Relaxed structures: W2MoReS8

Biaxial strain was applied to W2MoReS8 in the (010) plane. Positive strain is tensile. Indices refer to the conventional cell of the ordered crystal (Pmm2). The atoms and the rest of the lattice relaxed, so that the only stress is the imposed one.

W2MoReS8 (Pmm2), -0.75% biaxial strain in the (010) plane, relaxed in PBE+D3(BJ) (VASP):
{"group": "Pmm2", "cell": {"a": 3.123, "b": 12.105, "c": 5.415}, "sites": [["Mo", "1c", 0.5, 0, 0.1672], ["Re", "1d", 0.5, 0.5, 0.8497], ["S", "2g", 0, 0.1306, 0.3333], ["S", "2g", 0, 0.3731, 0.6654], ["S", "2h", 0.5, 0.1306, 0.8333], ["S", "2h", 0.5, 0.365, 0.168], ["W", "1a", 0, 0, 0.6657], ["W", "1b", 0, 0.5, 0.3174]]}

W2MoReS8 (Pmm2), +0.75% biaxial strain in the (010) plane, relaxed in PBE+D3(BJ) (VASP):
{"group": "Pmm2", "cell": {"a": 3.17, "b": 12.029, "c": 5.497}, "sites": [["Mo", "1c", 0.5, 0, 0.1675], ["Re", "1d", 0.5, 0.5, 0.8499], ["S", "2g", 0, 0.1301, 0.3337], ["S", "2g", 0, 0.3746, 0.6654], ["S", "2h", 0.5, 0.13, 0.8332], ["S", "2h", 0.5, 0.3661, 0.1678], ["W", "1a", 0, 0, 0.6658], ["W", "1b", 0, 0.5, 0.3166]]}

W2MoReS8 (Pmm2), +1.5% biaxial strain in the (010) plane, relaxed in PBE+D3(BJ) (VASP):
{"group": "Pmm2", "cell": {"a": 3.194, "b": 11.994, "c": 5.538}, "sites": [["Mo", "1c", 0.5, 0, 0.1675], ["Re", "1d", 0.5, 0.5, 0.8493], ["S", "2g", 0, 0.1298, 0.3338], ["S", "2g", 0, 0.3752, 0.6657], ["S", "2h", 0.5, 0.1297, 0.833], ["S", "2h", 0.5, 0.3669, 0.1676], ["W", "1a", 0, 0, 0.6657], ["W", "1b", 0, 0.5, 0.3171]]}

W2MoReS8 (Pmm2), +1.5% biaxial strain in the (010) plane, other dimensions held, relaxed in PBE+D3(BJ) (VASP):
{"group": "Pmm2", "cell": {"a": 3.194, "b": 12.07, "c": 5.538}, "sites": [["Mo", "1c", 0.5, 0, 0.1675], ["Re", "1d", 0.5, 0.5, 0.8495], ["S", "2g", 0, 0.129, 0.3338], ["S", "2g", 0, 0.376, 0.6657], ["S", "2h", 0.5, 0.1289, 0.833], ["S", "2h", 0.5, 0.3676, 0.1676], ["W", "1a", 0, 0, 0.6657], ["W", "1b", 0, 0.5, 0.3169]]}
